Na2CdZn3AlGaTe8 (P1)

Na2CdZn3AlGaTe8 was modelled from Ag2CdZn3Ga2S8 (P1) by replacing 50% of the Ga by Al in an ordered pattern, then replacing Ag by Na, then replacing S by Te.

Our DFT code relaxed the cell in PBEsol, with our DFT code's soft PAW datasets, plane waves to 420 eV, Gaussian smearing of 0.02 eV. That geometry also served for the hybrid HSE06 (VASP). A copy was also relaxed with the machine-learned potential MACE-MPA-0.

Computing times, on virtual CPUs of a shared AMD EPYC server
Method | k-points | One run
PBEsol (our DFT code) | 4×4×3 | 83 s on 2 CPUs
r2SCAN (our DFT code) | 4×4×3 | 67 s on 2 CPUs
HSE06 (VASP) | 2×2×2 | not given
MACE-MPA-0 | n/a | under 1 s on 1 CPU
One run is the wall time to compute the 16-atom cell from scratch, at fixed geometry with those k-points, plus any analysis of its bands, orbitals and charges, which differs between methods.

Spin-orbit coupling is left out of the properties listed below, though the crystal holds Te.

The crystal is triclinic (P1). Its primitive cell in extended XYZ format, in Å:
16
Lattice="7.3006 0.0328 0.0043 0.0248 7.6167 0.0098 0.0022 -0.0197 9.0952" pbc="T T T"
Te 2.591 7.207 4.577
Te 2.62 3.873 7.023
Te 2.797 3.87 2.146
Te 2.992 0.083 0.003
Te 6.245 2.848 9.039
Te 6.27 6.462 2.451
Te 6.267 6.238 6.685
Te 6.579 2.424 4.702
Zn 3.64 6.359 2.268
Zn 3.624 6.302 6.866
Zn 7.288 3.825 6.83
Al 3.633 2.638 9.09
Ga 7.266 7.491 4.626
Na 0.008 0.035 9.042
Na 3.572 2.399 4.617
Cd 7.291 3.856 2.37

At 0 K, PBEsol finds no imaginary vibration at the zone centre.

Property | PBEsol | HSE06 | MACE-MPA-0
Band gap (eV) | 1.21 | 2.16 | n/a
Formation energy (eV/atom) | −0.454 | n/a | −0.560
Volume per atom (Å³) | 31.61 | n/a | 33.43
Bulk modulus (GPa) | 36 | n/a | 30

In PBEsol the gap is direct; the valence edge is mainly Te p. The hybrid DD-r2SCANH in the program VASP has no result, as it needs a permittivity, and no sound one was reached.